Relaxed structures: V5Mo4Rh

Films of V5Mo4Rh were cut with (110) or (101) faces. Each has the bulk's composition, and bare surfaces. Indices refer to the conventional cell of the ordered crystal (P4/mmm). On the cubic axes of the simpler crystal in which Mo and Rh aren't told apart, (110) is of the type {110} and (101) is of the type {510}. The in-plane lattice was held at the bulk's, and all atoms relaxed.

V5Mo4Rh (P4/mmm), relaxed in r2SCAN+rVV10:
{"group": "P4/mmm", "cell": {"a": 3.046, "c": 15.166}, "sites": [["Mo", "2h", 0.5, 0.5, 0.1003], ["Mo", "2h", 0.5, 0.5, 0.3026], ["Rh", "1d", 0.5, 0.5, 0.5], ["V", "1a", 0, 0, 0], ["V", "2g", 0, 0, 0.2018], ["V", "2g", 0, 0, 0.398]]}

The (101) surface of V5Mo4Rh (P4/mmm), 11.9 Å film, relaxed in r2SCAN:
40
Lattice="15.5043 0 0 0 3.0539 0 0 0 24.2982" pbc="T T F"
V 8.926 0 6.695
Mo 1.326 1.527 6.661
V 12.038 0 7.216
Mo 4.412 1.527 7.226
V 15.135 0 7.613
Rh 7.255 1.527 7.721
Mo 10.174 1.527 8.194
V 2.465 0 8.334
V 5.319 0 8.783
Mo 13.182 1.527 8.755
V 8.317 0 9.47
Mo 0.634 1.527 9.489
V 11.326 0 10.029
Mo 3.607 1.527 10.12
V 14.32 0 10.653
Rh 6.546 1.527 10.699
Mo 9.507 1.527 11.195
V 1.79 0 11.327
V 4.711 0 11.85
Mo 12.52 1.527 11.796
V 7.788 0 12.448
Mo 15.484 1.527 12.502
V 10.709 0 12.971
Mo 2.993 1.527 13.104
V 13.684 0 13.646
Rh 5.954 1.527 13.599
Mo 8.893 1.527 14.178
V 1.173 0 14.27
V 4.182 0 14.829
Mo 11.865 1.527 14.81
V 7.181 0 15.516
Mo 14.822 1.527 15.544
V 10.035 0 15.964
Mo 2.325 1.527 16.105
Rh 5.244 1.527 16.577
V 12.869 0 16.685
V 0.462 0 17.082
Mo 8.088 1.527 17.073
V 3.573 0 17.603
Mo 11.174 1.527 17.637

The (101) surface of V5Mo4Rh (P4/mmm), 11.9 Å film, relaxed in PBEsol:
40
Lattice="15.4047 0 0 0 3.0328 0 0 0 24.2982" pbc="T T F"
V 8.861 0 6.724
Mo 1.307 1.516 6.695
V 11.94 0 7.246
Mo 4.35 1.516 7.25
V 15.017 0 7.643
Rh 7.173 1.516 7.738
Mo 10.095 1.516 8.225
V 2.434 0 8.366
V 5.271 0 8.807
Mo 13.088 1.516 8.782
V 8.257 0 9.47
Mo 0.617 1.516 9.503
V 11.237 0 10.037
Mo 3.573 1.516 10.13
V 14.216 0 10.662
Rh 6.489 1.516 10.702
Mo 9.442 1.516 11.204
V 1.773 0 11.334
Mo 12.437 1.516 11.804
V 4.674 0 11.87
V 7.745 0 12.428
Mo 15.386 1.516 12.494
V 10.646 0 12.964
Mo 2.978 1.516 13.094
V 13.608 0 13.636
Rh 5.931 1.516 13.596
Mo 8.846 1.516 14.168
V 1.182 0 14.262
V 4.162 0 14.828
Mo 11.802 1.516 14.796
V 7.149 0 15.491
Mo 14.736 1.516 15.516
V 9.985 0 15.932
Mo 2.324 1.516 16.074
Rh 5.247 1.516 16.561
V 12.806 0 16.655
Mo 8.07 1.516 17.048
V 0.479 0 17.052
V 3.558 0 17.574
Mo 11.112 1.516 17.603

The (101) surface of V5Mo4Rh (P4/mmm), 11.9 Å film, relaxed in r2SCAN+rVV10:
40
Lattice="15.4688 0 0 0 3.0459 0 0 0 24.2982" pbc="T T F"
V 8.896 0 6.7
Mo 1.318 1.523 6.669
V 12.003 0 7.22
Mo 4.394 1.523 7.233
V 15.091 0 7.62
Rh 7.226 1.523 7.734
Mo 10.145 1.523 8.202
V 2.454 0 8.343
V 5.302 0 8.796
Mo 13.148 1.523 8.762
V 8.295 0 9.474
Mo 0.629 1.523 9.494
V 11.297 0 10.03
Mo 3.595 1.523 10.125
V 14.285 0 10.656
Rh 6.526 1.523 10.701
Mo 9.484 1.523 11.196
V 1.785 0 11.329
Mo 12.491 1.523 11.798
V 4.701 0 11.855
V 7.77 0 12.443
Mo 15.449 1.523 12.501
V 10.686 0 12.969
Mo 2.987 1.523 13.102
V 13.655 0 13.643
Rh 5.945 1.523 13.597
Mo 8.876 1.523 14.173
V 1.174 0 14.268
V 4.175 0 14.825
Mo 11.842 1.523 14.804
V 7.169 0 15.502
Mo 14.791 1.523 15.536
V 10.017 0 15.955
Mo 2.326 1.523 16.096
Rh 5.244 1.523 16.564
V 12.849 0 16.679
V 0.468 0 17.078
Mo 8.077 1.523 17.065
V 3.575 0 17.598
Mo 11.153 1.523 17.629
